Relaxed structures: SiGe

Films of SiGe with (10-10) faces were cut to different thicknesses. Hydrogen caps every broken bond. The in-plane lattice was held at the bulk's, and all atoms relaxed.

The (10-10) surface of SiGe (P63mc), 6.8 Å film, hydrogen-capped, relaxed in r2SCAN (VASP):
24
Lattice="3.9153 0 0 0 12.8621 0 0 0 21.5711" pbc="T T F"
H 0 11.299 6.509
H 0 7.903 6.65
H 1.958 4.799 7.61
H 1.958 1.721 7.753
Si 0 8.423 8.048
Ge 0 10.821 7.971
Ge 1.958 5.267 9.076
Si 1.958 7.656 9.121
Ge 1.958 11.695 9.094
Si 1.958 1.215 9.157
Si 0 1.98 10.228
Ge 0 4.392 10.203
Si 1.958 8.411 11.343
Ge 1.958 10.824 11.368
Si 0 7.646 12.414
Si 0 1.225 12.451
Ge 0 5.264 12.477
Ge 0 11.698 12.495
Si 1.958 1.992 13.523
Ge 1.958 4.39 13.6
H 0 8.152 13.818
H 0 11.23 13.962
H 1.958 1.472 14.921
H 1.958 4.868 15.062

The (10-10) surface of SiGe (P63mc), 6.8 Å film, hydrogen-capped, relaxed in PBEsol (GPAW):
24
Lattice="3.9199 0 0 0 12.8721 0 0 0 21.5711" pbc="T T F"
H 0 11.307 6.461
H 0 7.897 6.63
H 1.96 4.773 7.598
H 1.96 1.756 7.745
Si 0 8.427 8.043
Ge 0 10.832 7.951
Ge 1.96 5.266 9.083
Si 1.96 7.66 9.114
Ge 1.96 11.709 9.075
Si 1.96 1.226 9.16
Si 0 1.981 10.236
Ge 0 4.399 10.22
Si 1.96 8.417 11.335
Ge 1.96 10.835 11.351
Si 0 7.662 12.411
Si 0 1.224 12.457
Ge 0 5.273 12.496
Ge 0 11.702 12.488
Si 1.96 1.991 13.528
Ge 1.96 4.396 13.62
H 0 8.192 13.826
H 0 11.209 13.974
H 1.96 1.461 14.941
H 1.96 4.871 15.11

The (10-10) surface of SiGe (P63mc), 10.2 Å film, hydrogen-capped, relaxed in r2SCAN (VASP):
32
Lattice="3.9153 0 0 0 12.8621 0 0 0 24.9661" pbc="T T F"
H 0 11.265 6.472
H 0 7.873 6.684
H 1.958 4.827 7.595
H 1.958 1.757 7.788
Ge 0 10.816 7.944
Si 0 8.42 8.073
Ge 1.958 5.269 9.07
Ge 1.958 11.696 9.06
Si 1.958 1.215 9.18
Si 1.958 7.657 9.151
Ge 0 4.387 10.19
Si 0 1.975 10.258
Ge 1.958 10.834 11.341
Si 1.958 8.415 11.377
Si 0 1.228 12.49
Ge 0 5.261 12.466
Si 0 7.659 12.476
Ge 0 11.692 12.5
Si 1.958 1.984 13.589
Ge 1.958 4.403 13.625
Si 0 8.406 14.708
Ge 0 10.818 14.776
Si 1.958 1.226 15.815
Si 1.958 7.646 15.787
Ge 1.958 5.265 15.906
Ge 1.958 11.701 15.896
Si 0 1.989 16.894
Ge 0 4.385 17.022
H 1.958 8.188 17.178
H 1.958 11.258 17.371
H 0 1.442 18.282
H 0 4.834 18.494

The (10-10) surface of SiGe (P63mc), 10.2 Å film, hydrogen-capped, relaxed in PBEsol (GPAW):
32
Lattice="3.9199 0 0 0 12.8721 0 0 0 24.9661" pbc="T T F"
H 0 11.274 6.43
H 0 7.864 6.669
H 1.96 4.816 7.569
H 1.96 1.784 7.779
Ge 0 10.825 7.929
Si 0 8.424 8.072
Ge 1.96 11.707 9.047
Ge 1.96 5.27 9.067
Si 1.96 1.222 9.182
Si 1.96 7.663 9.15
Ge 0 4.39 10.192
Si 0 1.974 10.262
Ge 1.96 10.845 11.332
Si 1.96 8.42 11.376
Si 0 1.232 12.493
Ge 0 5.265 12.47
Si 0 7.668 12.473
Ge 0 11.701 12.496
Si 1.96 1.984 13.59
Ge 1.96 4.409 13.634
Si 0 8.41 14.704
Ge 0 10.826 14.774
Si 1.96 1.227 15.816
Si 1.96 7.658 15.785
Ge 1.96 5.271 15.919
Ge 1.96 11.706 15.899
Si 0 1.988 16.894
Ge 0 4.389 17.038
H 1.96 8.22 17.187
H 1.96 11.252 17.397
H 0 1.428 18.297
H 0 4.838 18.536

The (10-10) surface of SiGe (P63mc), 13.6 Å film, hydrogen-capped, relaxed in r2SCAN (VASP):
40
Lattice="3.9153 0 0 0 12.8621 0 0 0 28.3612" pbc="T T F"
H 0 11.249 6.459
H 0 7.861 6.706
H 1.958 4.843 7.587
H 1.958 1.774 7.813
Ge 0 10.815 7.936
Si 0 8.42 8.09
Ge 1.958 11.698 9.05
Ge 1.958 5.27 9.066
Si 1.958 1.216 9.198
Si 1.958 7.657 9.171
Ge 0 4.387 10.183
Si 0 1.975 10.279
Ge 1.958 10.832 11.328
Si 1.958 8.414 11.398
Si 0 1.226 12.512
Ge 0 5.261 12.457
Si 0 7.66 12.503
Ge 0 11.692 12.48
Si 1.958 1.976 13.618
Ge 1.958 4.395 13.606
Si 0 8.407 14.743
Ge 0 10.826 14.755
Si 1.958 7.657 15.849
Si 1.958 1.229 15.858
Ge 1.958 5.261 15.881
Ge 1.958 11.692 15.904
Si 0 1.983 16.963
Ge 0 4.401 17.033
Si 1.958 8.406 18.082
Ge 1.958 10.818 18.178
Si 0 1.226 19.19
Si 0 7.647 19.163
Ge 0 5.267 19.311
Ge 0 11.701 19.295
Si 1.958 1.989 20.271
Ge 1.958 4.384 20.426
H 0 8.205 20.548
H 0 11.274 20.775
H 1.958 1.43 21.655
H 1.958 4.818 21.902

The (10-10) surface of SiGe (P63mc), 13.6 Å film, hydrogen-capped, relaxed in PBEsol (GPAW):
40
Lattice="3.9199 0 0 0 12.8721 0 0 0 28.3612" pbc="T T F"
H 0 11.255 6.414
H 0 7.849 6.695
H 1.96 4.838 7.55
H 1.96 1.803 7.804
Ge 0 10.824 7.917
Si 0 8.424 8.091
Ge 1.96 11.708 9.033
Ge 1.96 5.27 9.054
Si 1.96 1.222 9.2
Si 1.96 7.663 9.171
Ge 0 4.391 10.177
Si 0 1.974 10.283
Ge 1.96 10.842 11.316
Si 1.96 8.419 11.398
Si 0 1.227 12.515
Ge 0 5.267 12.454
Si 0 7.67 12.502
Ge 0 11.699 12.474
Si 1.96 1.976 13.618
Ge 1.96 4.4 13.606
Si 0 8.412 14.743
Ge 0 10.836 14.755
Si 1.96 7.663 15.846
Si 1.96 1.234 15.859
Ge 1.96 5.263 15.887
Ge 1.96 11.703 15.907
Si 0 1.983 16.963
Ge 0 4.406 17.045
Si 1.96 8.411 18.078
Ge 1.96 10.827 18.184
Si 0 1.227 19.19
Si 0 7.658 19.162
Ge 0 5.272 19.328
Ge 0 11.707 19.307
Si 1.96 1.988 20.27
Ge 1.96 4.388 20.444
H 0 8.239 20.557
H 0 11.274 20.811
H 1.96 1.413 21.666
H 1.96 4.819 21.947
